Relaxed structures: Sc5SbSe4

Films of Sc5SbSe4 were cut with (010) or (100) faces. Each has the bulk's composition, and bare surfaces. Indices refer to the conventional cell of the ordered crystal (C2/m). On the cubic axes of the simpler crystal in which Se and Sb aren't told apart, (010) is of the type {110} and (100) is of the type {100}. The in-plane lattice was held at the bulk's, and all atoms relaxed.

Sc5SbSe4 (Immm), relaxed in PBEsol:
{"group": "Immm", "cell": {"a": 3.875, "b": 5.498, "c": 19.352}, "sites": [["Sb", "2d", 0, 0.5, 0], ["Sc", "2a", 0, 0, 0], ["Sc", "4i", 0, 0, 0.1987], ["Sc", "4i", 0, 0, 0.3922], ["Se", "4j", 0, 0.5, 0.2039], ["Se", "4j", 0, 0.5, 0.3996]]}

The (010) surface of Sc5SbSe4 (Immm), 9.7 Å film, relaxed in r2SCAN:
10
Lattice="5.5666 0.0079 0 -0.0026 3.9235 0 0 0 20.897" pbc="T T F"
Se -0.001 1.962 6.401
Sc 2.782 1.966 6.847
Sc 0 0 8.287
Se 2.783 0.004 8.525
Sb -0.001 1.962 10.449
Sc 2.782 1.966 10.449
Se 2.783 0.004 12.372
Sc 0 0 12.61
Sc 2.782 1.966 14.05
Se -0.001 1.962 14.496

The (010) surface of Sc5SbSe4 (Immm), 9.7 Å film, relaxed in PBEsol:
10
Lattice="5.498 0.0079 0 -0.0025 3.8745 0 0 0 20.897" pbc="T T F"
Se -0.001 1.937 6.424
Sc 2.748 1.941 6.894
Sc 0 0 8.302
Se 2.749 0.004 8.565
Sb -0.001 1.937 10.449
Sc 2.748 1.941 10.449
Se 2.749 0.004 12.332
Sc 0 0 12.595
Sc 2.748 1.941 14.003
Se -0.001 1.937 14.473

The (100) surface of Sc5SbSe4 (Immm), 11.0 Å film, relaxed in r2SCAN:
40
Lattice="19.5981 0 0 0 3.9235 0 0 0 21.2522" pbc="T T F"
Sb 0 3.909 5.999
Se 4.022 3.909 6.201
Se 15.576 3.909 6.201
Se 7.847 3.909 6.294
Se 11.751 3.909 6.294
Sc 2.074 1.947 6.61
Sc 17.524 1.947 6.61
Sc 5.889 1.947 6.747
Sc 9.799 1.947 6.679
Sc 13.709 1.947 6.747
Sc 0 3.909 8.936
Sc 3.949 3.909 8.945
Sc 15.649 3.909 8.945
Sc 7.703 3.909 9.076
Sc 11.895 3.909 9.076
Se 1.985 1.947 9.264
Se 17.613 1.947 9.264
Se 5.821 1.947 9.405
Sb 9.799 1.947 9.429
Se 13.777 1.947 9.405
Sb 0 3.909 11.823
Se 3.978 3.909 11.847
Se 15.62 3.909 11.847
Se 7.814 3.909 11.989
Se 11.784 3.909 11.989
Sc 2.096 1.947 12.177
Sc 17.502 1.947 12.177
Sc 5.85 1.947 12.307
Sc 9.799 1.947 12.317
Sc 13.748 1.947 12.307
Sc 3.91 3.909 14.505
Sc 15.688 3.909 14.505
Sc 0 3.909 14.573
Sc 7.725 3.909 14.642
Sc 11.873 3.909 14.642
Se 1.952 1.947 14.958
Se 17.646 1.947 14.958
Se 5.777 1.947 15.052
Se 13.821 1.947 15.052
Sb 9.799 1.947 15.253

The (100) surface of Sc5SbSe4 (Immm), 11.0 Å film, relaxed in PBEsol:
40
Lattice="19.3535 0 0 0 3.8745 0 0 0 21.2522" pbc="T T F"
Sb 0 3.86 6.018
Se 3.975 3.86 6.261
Se 7.749 3.86 6.346
Se 11.604 3.86 6.346
Se 15.378 3.86 6.261
Sc 2.053 1.923 6.674
Sc 9.677 1.923 6.74
Sc 17.3 1.923 6.674
Sc 5.83 1.923 6.802
Sc 13.523 1.923 6.802
Sc 0 3.86 8.923
Sc 3.875 3.86 8.984
Sc 15.479 3.86 8.984
Sc 7.598 3.86 9.102
Sc 11.756 3.86 9.102
Se 1.945 1.923 9.308
Se 17.409 1.923 9.308
Se 5.736 1.923 9.435
Se 13.618 1.923 9.435
Sb 9.677 1.923 9.474
Sb 0 3.86 11.778
Se 3.941 3.86 11.817
Se 15.412 3.86 11.817
Se 7.732 3.86 11.944
Se 11.622 3.86 11.944
Sc 2.079 1.923 12.151
Sc 17.274 1.923 12.151
Sc 5.802 1.923 12.268
Sc 9.677 1.923 12.329
Sc 13.552 1.923 12.268
Sc 0 3.86 14.512
Sc 3.846 3.86 14.45
Sc 15.507 3.86 14.45
Sc 7.624 3.86 14.579
Sc 11.73 3.86 14.579
Se 1.927 1.923 14.907
Se 17.426 1.923 14.907
Se 5.701 1.923 14.992
Se 13.652 1.923 14.992
Sb 9.677 1.923 15.234
